Relaxed structures: CaC2

A uniaxial stress strained CaC2 along [110]. Positive strain is tensile. The atoms and the rest of the lattice relaxed, so that the only stress is the imposed one.

CaC2 (I4/mmm), relaxed in PW91 (VASP):
{"group": "I4/mmm", "cell": {"a": 3.888, "c": 6.386}, "sites": [["C", "4e", 0, 0, 0.4014], ["Ca", "2a", 0, 0, 0]]}

CaC2 (I4/mmm), relaxed in PBEsol+D3 (SIESTA):
{"group": "I4/mmm", "cell": {"a": 3.801, "c": 6.376}, "sites": [["C", "4e", 0, 0, 0.3987], ["Ca", "2a", 0, 0, 0]]}

CaC2 (I4/mmm), -3% uniaxial strain along [110], relaxed in r2SCAN (VASP):
{"group": "Fmmm", "cell": {"a": 5.312, "b": 5.508, "c": 6.419}, "sites": [["C", "8i", 0, 0, 0.4023], ["Ca", "4a", 0, 0, 0]]}

CaC2 (I4/mmm), -3% uniaxial strain along [110], relaxed in PBEsol (Quantum ESPRESSO):
{"group": "Fmmm", "cell": {"a": 5.237, "b": 5.431, "c": 6.346}, "sites": [["C", "8i", 0, 0, 0.4005], ["Ca", "4a", 0, 0, 0]]}

CaC2 (I4/mmm), -3% uniaxial strain along [110], relaxed in PW91 (VASP):
{"group": "Fmmm", "cell": {"a": 5.334, "b": 5.535, "c": 6.399}, "sites": [["C", "8i", 0, 0, 0.4016], ["Ca", "4a", 0, 0, 0]]}

CaC2 (I4/mmm), -3% uniaxial strain along [110], relaxed in PBEsol+D3 (SIESTA):
{"group": "Fmmm", "cell": {"a": 5.215, "b": 5.412, "c": 6.385}, "sites": [["C", "8i", 0, 0, 0.3989], ["Ca", "4a", 0, 0, 0]]}

CaC2 (I4/mmm), -1.5% uniaxial strain along [110], relaxed in r2SCAN (VASP):
{"group": "Fmmm", "cell": {"a": 5.394, "b": 5.492, "c": 6.413}, "sites": [["C", "8i", 0, 0, 0.4022], ["Ca", "4a", 0, 0, 0]]}

CaC2 (I4/mmm), -1.5% uniaxial strain along [110], relaxed in PBEsol (Quantum ESPRESSO):
{"group": "Fmmm", "cell": {"a": 5.318, "b": 5.414, "c": 6.341}, "sites": [["C", "8i", 0, 0, 0.4004], ["Ca", "4a", 0, 0, 0]]}

CaC2 (I4/mmm), -1.5% uniaxial strain along [110], relaxed in PW91 (VASP):
{"group": "Fmmm", "cell": {"a": 5.416, "b": 5.517, "c": 6.393}, "sites": [["C", "8i", 0, 0, 0.4015], ["Ca", "4a", 0, 0, 0]]}

CaC2 (I4/mmm), -1.5% uniaxial strain along [110], relaxed in PBEsol+D3 (SIESTA):
{"group": "Fmmm", "cell": {"a": 5.295, "b": 5.394, "c": 6.38}, "sites": [["C", "8i", 0, 0, 0.3988], ["Ca", "4a", 0, 0, 0]]}

CaC2 (I4/mmm), +1.5% uniaxial strain along [110], relaxed in PW91 (VASP):
{"group": "Fmmm", "cell": {"a": 5.482, "b": 5.581, "c": 6.38}, "sites": [["C", "8i", 0, 0, 0.4013], ["Ca", "4a", 0, 0, 0]]}

CaC2 (I4/mmm), +1.5% uniaxial strain along [110], relaxed in PBEsol+D3 (SIESTA):
{"group": "Fmmm", "cell": {"a": 5.36, "b": 5.457, "c": 6.371}, "sites": [["C", "8i", 0, 0, 0.3986], ["Ca", "4a", 0, 0, 0]]}

CaC2 (I4/mmm), +3% uniaxial strain along [110], relaxed in r2SCAN (VASP):
{"group": "Fmmm", "cell": {"a": 5.448, "b": 5.641, "c": 6.394}, "sites": [["C", "8i", 0, 0, 0.4019], ["Ca", "4a", 0, 0, 0]]}

CaC2 (I4/mmm), +3% uniaxial strain along [110], relaxed in PBEsol (Quantum ESPRESSO):
{"group": "Fmmm", "cell": {"a": 5.371, "b": 5.561, "c": 6.325}, "sites": [["C", "8i", 0, 0, 0.4002], ["Ca", "4a", 0, 0, 0]]}

CaC2 (I4/mmm), +3% uniaxial strain along [110], relaxed in PW91 (VASP):
{"group": "Fmmm", "cell": {"a": 5.467, "b": 5.664, "c": 6.374}, "sites": [["C", "8i", 0, 0, 0.4012], ["Ca", "4a", 0, 0, 0]]}

CaC2 (I4/mmm), +3% uniaxial strain along [110], relaxed in PBEsol+D3 (SIESTA):
{"group": "Fmmm", "cell": {"a": 5.345, "b": 5.537, "c": 6.365}, "sites": [["C", "8i", 0, 0, 0.3985], ["Ca", "4a", 0, 0, 0]]}

CaC2 (I4/mmm), +3% uniaxial strain along [110], other dimensions held, relaxed in r2SCAN (VASP):
{"group": "Fmmm", "cell": {"a": 5.476, "b": 5.641, "c": 6.406}, "sites": [["C", "8i", 0, 0, 0.4021], ["Ca", "4a", 0, 0, 0]]}

CaC2 (I4/mmm), +3% uniaxial strain along [110], other dimensions held, relaxed in PBEsol (Quantum ESPRESSO):
{"group": "Fmmm", "cell": {"a": 5.399, "b": 5.561, "c": 6.335}, "sites": [["C", "8i", 0, 0, 0.4003], ["Ca", "4a", 0, 0, 0]]}

CaC2 (I4/mmm), +3% uniaxial strain along [110], other dimensions held, relaxed in PW91 (VASP):
{"group": "Fmmm", "cell": {"a": 5.499, "b": 5.664, "c": 6.386}, "sites": [["C", "8i", 0, 0, 0.4013], ["Ca", "4a", 0, 0, 0]]}

CaC2 (I4/mmm), +3% uniaxial strain along [110], other dimensions held, relaxed in PBEsol+D3 (SIESTA):
{"group": "Fmmm", "cell": {"a": 5.376, "b": 5.537, "c": 6.376}, "sites": [["C", "8i", 0, 0, 0.3987], ["Ca", "4a", 0, 0, 0]]}
